Relaxed structures from a DFT study of S on O's site in Dy2O3 (Ia-3)

They can include metastable forms and reference structures, such as a clean host or a free molecule. Learned potentials proposed many of the starting structures, and made any amorphous part.

A periodic cell (Dy32O47S, charge +1, net moment 1 μB), relaxed in DD-RSH-CAM:
80
Lattice="0 0 -10.5989 0 10.5989 0 10.5989 0 0" pbc="T T T"
Dy 7.881 2.278 -10.555
Dy 2.676 3.005 -10.565
Dy 5.303 5.294 -10.593
Dy 7.929 7.614 -10.58
Dy 10.585 10.555 -10.559
Dy 10.597 5.371 -10.536
O 3.804 1.364 -9.564
O 9.102 9.205 -9.554
O 6.781 3.918 -9.524
O 1.496 6.695 -9.543
O 4.262 9.066 -9.261
O 9.543 1.492 -9.229
O 1.024 3.803 -9.231
O 6.352 6.765 -9.219
O 6.642 1.018 -9.12
O 3.935 4.248 -9.094
O 9.217 6.353 -9.063
O 1.375 9.528 -9.094
Dy 5.316 2.641 -8.305
Dy -0.001 7.928 -8.286
Dy 2.34 5.333 -7.971
Dy 3.019 10.56 -7.975
Dy 8.228 10.558 -7.979
Dy 7.625 5.27 -7.926
Dy 0.014 2.617 -7.596
Dy 5.297 7.92 -7.618
O 1.419 1.011 -6.839
O 3.94 6.332 -6.77
O 6.648 9.514 -6.782
O 4.339 1.434 -6.722
O 9.246 4.212 -6.73
O 9.482 9.023 -6.713
O 6.358 3.757 -6.645
O 1.045 6.801 -6.641
O 9.05 1.291 -6.424
O 1.573 3.964 -6.44
O 6.803 6.644 -6.356
O 3.799 9.198 -6.355
Dy 2.829 2.405 -5.48
Dy 10.565 10.439 -5.473
Dy 7.953 2.908 -5.306
Dy 0.07 5.267 -5.292
Dy 5.345 5.303 -5.279
Dy 2.673 7.602 -5.283
Dy 7.926 8.238 -5.29
Dy 5.288 10.544 -5.287
O 3.853 3.94 -4.273
O 1.499 9.285 -4.258
O 6.766 1.334 -4.247
S 0.545 2.087 -4.214
O 9.116 6.607 -4.247
O 3.836 1.081 -3.86
O 4.266 6.782 -3.914
O 6.35 9.074 -3.914
O 9.576 3.745 -3.811
O 6.723 4.215 -3.792
O 1.385 6.354 -3.791
O 9.236 9.52 -3.85
Dy 5.297 2.633 -2.995
Dy 10.598 7.943 -2.989
Dy 7.635 10.586 -2.656
Dy 2.309 0.003 -2.622
Dy 2.989 5.279 -2.643
Dy 8.254 5.333 -2.601
Dy 5.29 7.943 -2.304
Dy 10.515 2.736 -1.895
O 6.663 6.348 -1.497
O 3.896 9.568 -1.538
O 9.181 1.022 -1.403
O 6.326 1.476 -1.385
O 4.258 3.793 -1.374
O 1.38 4.327 -1.396
O 9.536 6.826 -1.358
O 1.044 9.109 -1.38
O 6.786 9.22 -1.05
O 1.483 1.379 -1.028
O 3.802 6.663 -1.044
O 9.009 4.006 -0.928
Dy 2.643 8.278 -0.014
Dy 5.283 10.59 -0.025

A periodic cell (Dy32O47S, charge +3, atomic moments summing to 0.8 μB), relaxed in r2SCAN:
80
Lattice="0 0 -10.5989 0 10.5989 0 10.5989 0 0" pbc="T T T"
Dy 2.64 2.996 -10.574
Dy 5.287 5.305 -10.581
Dy 7.936 7.604 -10.579
Dy 5.266 0 -10.549
Dy 7.87 2.4 -10.487
Dy 10.582 5.292 -10.537
Dy 2.695 8.229 -10.536
Dy 0.124 10.518 -10.353
O 3.754 1.362 -9.57
O 6.786 3.941 -9.528
O 1.466 6.654 -9.522
O 9.116 9.227 -9.515
O 9.525 1.485 -9.288
O 1.04 3.793 -9.223
O 6.333 6.792 -9.211
O 4.265 9.111 -9.203
O 6.637 1.069 -9.065
O 3.904 4.242 -9.108
O 9.205 6.334 -9.082
O 1.393 9.498 -8.998
Dy 5.266 2.668 -8.26
Dy 10.572 7.89 -8.232
Dy 2.314 5.298 -7.934
Dy 7.588 5.31 -7.926
Dy 3.022 10.595 -7.929
Dy 8.247 10.597 -7.923
Dy 10.58 2.684 -7.622
Dy 5.282 7.936 -7.602
O 1.377 1.061 -6.852
O 9.205 4.255 -6.803
O 3.925 6.342 -6.78
O 6.648 9.541 -6.786
O 4.25 1.492 -6.677
O 6.328 3.81 -6.665
O 1.051 6.803 -6.648
O 9.533 9.099 -6.591
O 1.465 3.938 -6.351
O 9.121 1.357 -6.342
O 6.803 6.682 -6.323
O 3.778 9.225 -6.328
Dy 0.112 0.036 -5.443
Dy 5.248 0.003 -5.323
Dy 2.69 2.368 -5.337
Dy 7.934 2.988 -5.305
Dy 5.296 5.301 -5.29
Dy 10.574 5.323 -5.342
Dy 2.656 7.605 -5.291
Dy 7.883 8.245 -5.331
O 6.736 1.374 -4.271
O 3.819 3.932 -4.248
O 9.121 6.767 -4.195
O 1.437 9.212 -4.209
O 1.098 1.601 -4.018
O 9.537 3.873 -3.962
O 4.255 6.802 -3.914
O 6.321 9.089 -3.928
O 3.907 1.044 -3.781
O 6.669 4.254 -3.804
O 1.384 6.286 -3.791
O 9.219 9.695 -3.57
Dy 5.28 2.684 -2.99
Dy 0.1 7.787 -2.917
Dy 7.281 10.575 -2.663
Dy 2.282 0.001 -2.642
Dy 3.046 5.309 -2.644
Dy 8.262 5.301 -2.645
S 9.978 0.118 -2.511
Dy 0.15 2.91 -2.417
Dy 5.263 7.917 -2.275
O 1.412 4.342 -1.472
O 6.665 6.338 -1.475
O 3.901 9.57 -1.474
O 4.252 3.789 -1.355
O 6.426 1.517 -1.344
O 9.546 6.736 -1.341
O 1.086 9.007 -1.248
O 1.275 1.396 -1.078
O 9.142 3.783 -1.107
O 3.815 6.667 -1.021
O 6.741 9.219 -1.013
